Relaxed structures: NiCu

The outermost plane of Cu on both faces of a (001) film of NiCu was replaced by Mn, Ru or Ag. The film has 14 atoms in its cell. They relaxed, at the in-plane lattice that an earlier step gave it.

A (001) film of NiCu, about 12 Å thick, spin-polarized, relaxed in PBEsol:
14
Lattice="3.5203 0 0 0 3.5203 0 0 0 23.4481" pbc="T T F"
Cu 0 1.76 6.492
Ni 1.76 0 6.59
Ni 0 0 8.227
Cu 1.76 1.76 8.244
Cu 1.76 0 9.983
Ni 0 1.76 9.987
Cu 0 0 11.724
Ni 1.76 1.76 11.724
Ni 1.76 0 13.461
Cu 0 1.76 13.465
Ni 0 0 15.221
Cu 1.76 1.76 15.204
Ni 0 1.76 16.858
Cu 1.76 0 16.956

A (001) film of NiCu, about 12 Å thick, with Mn for the outermost Cu, spin-polarized, relaxed in PBEsol:
14
Lattice="3.5203 0 0 0 3.5203 0 0 0 23.4642" pbc="T T F"
Mn 0 1.76 6.374
Ni 1.76 0 6.57
Ni 0 0 8.211
Cu 1.76 1.76 8.253
Cu 1.76 0 9.986
Ni 0 1.76 9.999
Cu 0 0 11.732
Ni 1.76 1.76 11.732
Ni 1.76 0 13.465
Cu 0 1.76 13.478
Cu 1.76 1.76 15.211
Ni 0 0 15.253
Ni 0 1.76 16.894
Mn 1.76 0 17.09

A (001) film of NiCu, about 12 Å thick, with Ru for the outermost Cu, spin-polarized, relaxed in PBEsol:
14
Lattice="3.5203 0 0 0 3.5203 0 0 0 23.4642" pbc="T T F"
Ru 0 1.76 6.355
Ni 1.76 0 6.516
Ni 0 0 8.203
Cu 1.76 1.76 8.245
Cu 1.76 0 9.984
Ni 0 1.76 10.006
Cu 0 0 11.732
Ni 1.76 1.76 11.732
Ni 1.76 0 13.459
Cu 0 1.76 13.48
Cu 1.76 1.76 15.219
Ni 0 0 15.262
Ni 0 1.76 16.948
Ru 1.76 0 17.109

A (001) film of NiCu, about 12 Å thick, with Ag for the outermost Cu, spin-polarized, relaxed in PBEsol:
14
Lattice="3.5203 0 0 0 3.5203 0 0 0 23.4642" pbc="T T F"
Ag 0 1.76 6.157
Ni 1.76 0 6.63
Ni 0 0 8.24
Cu 1.76 1.76 8.257
Cu 1.76 0 9.994
Ni 0 1.76 9.991
Cu 0 0 11.732
Ni 1.76 1.76 11.732
Ni 1.76 0 13.473
Cu 0 1.76 13.47
Ni 0 0 15.224
Cu 1.76 1.76 15.207
Ni 0 1.76 16.834
Ag 1.76 0 17.308
